Trigonal Ge4S7Te from first principles

This crystal was derived from Sn4S7Te (R3m; itself made from SnS2 by substitution) by replacing Sn by Mo, then replacing Mo by Ge.

Method
Structure relaxed by PBEsol in our DFT code. Relaxed separately: the machine-learned potential PET-MAD-S 1.6, r2SCAN (our DFT code) and the hybrid HSE06 (our DFT code).

Computing times, on virtual CPUs of a shared AMD EPYC server
Method | k-points | One run
PBEsol (our DFT code) | 5×5×5 | 36 s on 1 CPU
r2SCAN (our DFT code) | 5×5×5 | 51 s on 1 CPU
M11-L (VASP) | 5×5×5 | not given
HSE06 (our DFT code) | 5×5×5 | 74 s on 6 CPUs
PET-MAD-S 1.6 | n/a | under 1 s on 1 CPU
One run is the wall time to compute the 12-atom cell from scratch, at fixed geometry with those k-points, plus any analysis of its bands, orbitals and charges, which differs between methods.

The formation energy's elemental references include the S8 molecule. HSE06 tends to make a metal's bands too wide and its moments too large, so a GGA is often nearer to measurement. The density of states is a broadened average over interpolated bands, and can be 20% or more from the value at the Fermi level itself.

Structure
data_Ge4S7Te
_symmetry_space_group_name_H-M 'R3m'
_symmetry_Int_Tables_number 160
_cell_length_a 7.071
_cell_length_b 7.071
_cell_length_c 16.69
_cell_angle_alpha 90
_cell_angle_beta 90
_cell_angle_gamma 120
loop_
_atom_site_label
_atom_site_fract_x
_atom_site_fract_y
_atom_site_fract_z
S1 0.011 0.5055 0.128
S2 0 0 0.6266
S3 0.3207 0.1604 0.293
Ge1 0.1716 0.3432 0.2099
Ge2 0 0 0.3774
Te1 0 0 0.1032

Stability
At 0 K, PBEsol finds no imaginary vibration at the zone centre.

Properties
Property | PBEsol | PET-MAD-S 1.6 | r2SCAN | HSE06
Formation energy (eV/atom) | −0.203 | −0.208 | −0.179 | −0.130
Volume per atom (Å³) | 20.08 | 20.64 | 20.85 | 20.72
Bulk modulus (GPa) | 49 | 55 | 53 | 55
Density of states within 0.4 eV of E_F (states/eV per atom) | 0.29 | n/a | 0.23 | n/a
Shear modulus (GPa) | 14 | 27 | 24 | 29
Debye temperature from elasticity (K) | 220 | 303 | 290 | 315
Highest phonon at Γ (cm⁻¹) | 332 | 341 | 341 | 352

It has no band gap in PBEsol, and the states at the Fermi level are mainly S p and Te p.